Relaxed structures: K3SbO4

In K3SbO4, one K atom in 12 (site 2 of 3) was replaced by Na, Cs or Ba. All runs used one cell of 32 atoms, in which the atoms and the lattice relaxed.

K3SbO4 (P2/c), relaxed in PBEsol (VASP):
{"group": "P2/c", "cell": {"a": 6.53, "b": 7.349, "c": 5.691, "beta": 108.44}, "sites": [["K", "2e", 0, 0.1078, 0.25], ["K", "2e", 0, 0.3811, 0.75], ["K", "2f", 0.5, 0.3895, 0.25], ["O", "4g", 0.2898, 0.298, 0.5692], ["O", "4g", 0.3302, 0.0883, 0.0061], ["Sb", "2f", 0.5, 0.1141, 0.75]]}

Na substituting for K (site 2 of 3) in K3SbO4 (P2/c), 1 in 12, relaxed in PBEsol (VASP):
32
Lattice="4.7325 0 5.4012 0 7.2556 0 -8.2537 0 5.3559" pbc="T T T"
K -0.399 0.774 1.296
K -0.307 4.369 1.561
O -2.611 5.126 2.276
O -2.999 0.704 2.678
O 1.252 6.61 2.736
O 0.966 2.227 2.973
Sb 1.951 0.867 4.017
K -1.32 2.534 4.034
K -4.607 4.437 3.971
K -1.32 6.439 4.034
Sb -4.592 0.867 4.051
K 1.966 4.437 4.097
O 2.995 2.191 5.017
O -3.607 2.227 5.095
O -3.893 6.61 5.331
O 2.593 6.656 5.342
O -6.136 0.656 5.437
O 0.358 0.704 5.39
O -6.478 5.023 5.736
O -0.03 5.126 5.792
K -2.334 4.369 6.507
Na -5.447 2.683 6.712
K 1.046 2.875 6.735
Sb -5.447 6.39 6.712
Sb 1.046 6.47 6.735
K -2.242 0.774 6.772
O -4.416 5.023 7.688
O -4.758 0.656 7.987
O -0.501 6.656 8.128
O -0.903 2.191 8.452
K -3.081 2.964 9.412
K -3.081 6.456 9.412

Cs substituting for K (site 2 of 3) in K3SbO4 (P2/c), 1 in 12, relaxed in PBEsol (VASP):
32
Lattice="4.7584 0 5.4435 0 7.5979 0 -8.2999 0 5.3989" pbc="T T T"
K -0.593 4.818 1.035
K -0.521 0.825 1.448
O -2.669 5.313 2.33
O -3.029 0.567 2.62
O 1.254 6.971 2.769
O 0.79 2.178 3.23
Sb -4.557 0.824 4.013
K 1.87 4.681 4.022
Sb 1.901 0.824 4.119
K -1.328 3.182 4.066
K -4.526 4.681 4.11
K -1.328 6.779 4.066
O -3.446 2.178 4.901
O 2.948 2.197 5.079
O -6.142 0.66 5.403
O 2.623 6.896 5.401
O -3.91 6.971 5.363
O 0.373 0.567 5.512
O 0.013 5.313 5.802
O -6.557 5.488 5.795
K -2.135 0.825 6.683
K 1.051 2.885 6.788
Cs -5.478 3.044 6.765
Sb 1.051 6.679 6.788
Sb -5.478 6.806 6.765
K -2.063 4.818 7.096
O -4.399 5.488 7.736
O -4.814 0.66 8.128
O -0.52 6.896 8.175
O -0.846 2.197 8.497
K -3.099 2.53 9.487
K -3.099 6.823 9.487

Ba substituting for K (site 2 of 3) in K3SbO4 (P2/c), 1 in 12, relaxed in PBEsol (VASP):
32
Lattice="4.7611 0 5.483 0 7.4056 0 -8.3966 0 5.5191" pbc="T T T"
K -0.596 4.659 1.182
K -0.522 0.804 1.416
O -2.702 5.211 2.369
O -3.065 0.668 2.746
O 1.269 6.771 2.769
O 0.922 2.22 3.065
Sb -4.644 0.846 4.117
Sb 1.917 0.846 4.134
K -1.363 2.737 4.126
K -4.565 4.579 4.101
K -1.363 6.543 4.126
K 1.838 4.579 4.151
O 2.944 2.24 5.098
O -3.649 2.22 5.187
O -6.257 0.664 5.529
O 0.338 0.668 5.506
O -3.996 6.771 5.483
O 2.598 6.763 5.467
O -6.601 5.146 5.904
O -0.025 5.211 5.882
K -2.204 0.804 6.836
Ba -5.562 2.903 6.885
K 1.017 2.878 6.867
Sb -5.562 6.554 6.885
Sb 1.017 6.57 6.867
K -2.131 4.659 7.069
O -4.522 5.146 7.867
O -4.866 0.664 8.242
O -0.563 6.763 8.268
O -0.909 2.24 8.637
K -3.181 2.608 9.627
K -3.181 6.556 9.627
